Computed properties of NbCr3Al2C2 (P3m1)

This crystal was derived from TaCr3Al2C2 (P3m1) by replacing Ta by Nb.

Method
We optimised the atoms and lattice with plane-wave r2SCAN in our DFT code, keeping the symmetry. For comparison we relaxed it with the hybrid HSE06 (our DFT code) and PBEsol (our DFT code).

Computing times, on virtual CPUs of a shared AMD EPYC server
Method | k-points | One run
r2SCAN (our DFT code) | 16×16×3 | 96 s on 1 CPU
PBEsol (our DFT code) | 16×16×3 | 42 s on 2 CPUs
MS-PBEl (VASP) | 16×16×3 | not given
r2SCAN+rVV10 (our DFT code) | 16×16×3 | 58 s on 1 CPU
HSE06 (our DFT code) | 13×13×3 | 97 s on 6 CPUs
HSEsol+SOC (our DFT code) | 13×13×3 | 4.7 min on 16 CPUs
One run is the wall time to compute the 8-atom cell from scratch, at fixed geometry with those k-points, plus any analysis of its bands, orbitals and charges, which differs between methods.

The properties listed below are for a state with no moment on Cr. The formation energy's elemental references include diamond-cubic C. HSE06 tends to make a metal's bands too wide and its moments too large, so a GGA is often nearer to measurement. The density of states is a broadened average over interpolated bands, and can be 20% or more from the value at the Fermi level itself.

Structure
The crystal is trigonal (P3m1). Its primitive cell in JSON:
{"lattice_angstrom": [[2.9044, 0.0, 0.0], [-1.4522, 2.5152, 0.0], [0.0, 0.0, 12.9696]], "species": ["C", "C", "Al", "Al", "Cr", "Cr", "Cr", "Nb"], "fractional": [[0.6667, 0.3333, 0.4162], [0.6667, 0.3333, 0.8923], [0.0, 0.0, 0.6554], [0.3333, 0.6667, 0.1786], [0.0, 0.0, 0.3364], [0.3333, 0.6667, 0.4961], [0.3333, 0.6667, 0.8163], [0.0, 0.0, 0.999]]}

Properties
Method | Formation energy (eV/atom) | Volume per atom (Å³) | Bulk modulus (GPa) | Density of states at E_F (states/eV per atom)
r2SCAN | −0.174 | 11.84 | 195 | 0.64
HSE06 | 0.127 | 11.61 | 206 | 0.30
PBEsol | −0.274 | 11.71 | 193 | 0.72

It has no band gap in r2SCAN, and the states at the Fermi level are mainly Cr d. It has none in HSE06 or HSEsol+SOC either. RPA@r2SCAN in the program VASP has no result, as it didn't converge within the allowed steps.

Stability
At 0 K, PBEsol finds no imaginary vibration at the zone centre.